Relaxed structures: ZrIrAs

In ZrIrAs, one As atom in 9 (next to 3 Ir and 6 Zr) was replaced by Si or Ge. All runs used one cell of 27 atoms, in which the atoms and the lattice relaxed.

ZrIrAs (P31m), relaxed in HSE06:
{"group": "P31m", "cell": {"a": 6.597, "c": 3.934}, "sites": [["As", "1a", 0, 0, 0.0003], ["As", "2b", "1/3", "2/3", 0.4998], ["Ir", "3c", 0, 0.7425, 0.5001], ["Zr", "3c", 0, 0.4119, 0.9999]]}

Si substituting for As (next to 3 Ir and 6 Zr) in ZrIrAs (P31m), 1 in 9, relaxed in r2SCAN:
{"group": "R3", "cell": {"a": 11.381, "c": 12.022}, "sites": [["As", "3a", 0, 0, 0.1678], ["As", "3a", 0, 0, 0.5], ["As", "9b", 0.0001, 0.332, 0.9996], ["As", "9b", 0.0002, 0.6655, 0.5003], ["Ir", "9b", 0.079, 0.2404, 0.8327], ["Ir", "9b", 0.0839, 0.2485, 0.4995], ["Ir", "9b", 0.084, 0.2488, 0.1669], ["Si", "3a", 0, 0, 0.8329], ["Zr", "9b", 0.1928, 0.1363, 0.999], ["Zr", "9b", 0.194, 0.1368, 0.6678], ["Zr", "9b", 0.1952, 0.7246, 0.0007]]}

Si substituting for As (next to 3 Ir and 6 Zr) in ZrIrAs (P31m), 1 in 9, relaxed in PBEsol:
{"group": "R3", "cell": {"a": 11.312, "c": 11.936}, "sites": [["As", "3a", 0, 0, 0.5005], ["As", "3a", 0, 0, 0.8335], ["As", "9b", 0.0001, 0.6656, 0.8334], ["As", "9b", 0.0012, 0.3345, 0.9999], ["Ir", "9b", 0.0793, 0.2424, 0.1663], ["Ir", "9b", 0.0831, 0.2495, 0.5004], ["Ir", "9b", 0.0835, 0.2494, 0.833], ["Si", "3a", 0, 0, 0.1662], ["Zr", "9b", 0.1934, 0.137, 0.3324], ["Zr", "9b", 0.1944, 0.1374, 0.0008], ["Zr", "9b", 0.1952, 0.7241, 0.3338]]}

Si substituting for As (next to 3 Ir and 6 Zr) in ZrIrAs (P31m), 1 in 9, relaxed in HSE06:
{"group": "R3", "cell": {"a": 11.357, "c": 11.901}, "sites": [["As", "3a", 0, 0, 0.5012], ["As", "3a", 0, 0, 0.8333], ["As", "9b", 0, 0.3316, 0.333], ["As", "9b", 0.0005, 0.6656, 0.8336], ["Ir", "9b", 0.0792, 0.2402, 0.166], ["Ir", "9b", 0.0842, 0.2485, 0.8327], ["Ir", "9b", 0.0845, 0.5029, 0.1671], ["Si", "3a", 0, 0, 0.1662], ["Zr", "9b", 0.1929, 0.1366, 0.3326], ["Zr", "9b", 0.1943, 0.1371, 0.0007], ["Zr", "9b", 0.1953, 0.7247, 0.334]]}

Ge substituting for As (next to 3 Ir and 6 Zr) in ZrIrAs (P31m), 1 in 9, relaxed in r2SCAN:
{"group": "R3", "cell": {"a": 11.391, "c": 12.047}, "sites": [["As", "3a", 0, 0, 0.167], ["As", "3a", 0, 0, 0.5006], ["As", "9b", 0.0002, 0.6674, 0.8335], ["As", "9b", 0.0004, 0.3336, 0.6665], ["Ge", "3a", 0, 0, 0.8329], ["Ir", "9b", 0.0834, 0.5003, 0.4998], ["Ir", "9b", 0.084, 0.2485, 0.4995], ["Ir", "9b", 0.0846, 0.2482, 0.1669], ["Zr", "9b", 0.1946, 0.1374, 0.9993], ["Zr", "9b", 0.1954, 0.1379, 0.6672], ["Zr", "9b", 0.1957, 0.1375, 0.3339]]}

Ge substituting for As (next to 3 Ir and 6 Zr) in ZrIrAs (P31m), 1 in 9, relaxed in PBEsol:
{"group": "R3", "cell": {"a": 11.329, "c": 11.948}, "sites": [["As", "3a", 0, 0, 0.1666], ["As", "3a", 0, 0, 0.5007], ["As", "9b", 0.0001, 0.6672, 0.8334], ["As", "9b", 0.0004, 0.3337, 0.6666], ["Ge", "3a", 0, 0, 0.8329], ["Ir", "9b", 0.0827, 0.4992, 0.4999], ["Ir", "9b", 0.0833, 0.2492, 0.4997], ["Ir", "9b", 0.084, 0.2491, 0.1669], ["Zr", "9b", 0.1949, 0.138, 0.9993], ["Zr", "9b", 0.1951, 0.724, 0.3338], ["Zr", "9b", 0.1953, 0.1376, 0.3338]]}

Ge substituting for As (next to 3 Ir and 6 Zr) in ZrIrAs (P31m), 1 in 9, relaxed in HSE06:
{"group": "R3", "cell": {"a": 11.361, "c": 11.939}, "sites": [["As", "3a", 0, 0, 0.5006], ["As", "3a", 0, 0, 0.834], ["As", "9b", 0.0001, 0.6676, 0.1668], ["As", "9b", 0.0005, 0.3335, 0.9998], ["Ge", "3a", 0, 0, 0.166], ["Ir", "9b", 0.0826, 0.4998, 0.8332], ["Ir", "9b", 0.0847, 0.5028, 0.4993], ["Ir", "9b", 0.0847, 0.2474, 0.5003], ["Zr", "9b", 0.1946, 0.1376, 0.3329], ["Zr", "9b", 0.1952, 0.7242, 0.6668], ["Zr", "9b", 0.1958, 0.1373, 0.6675]]}
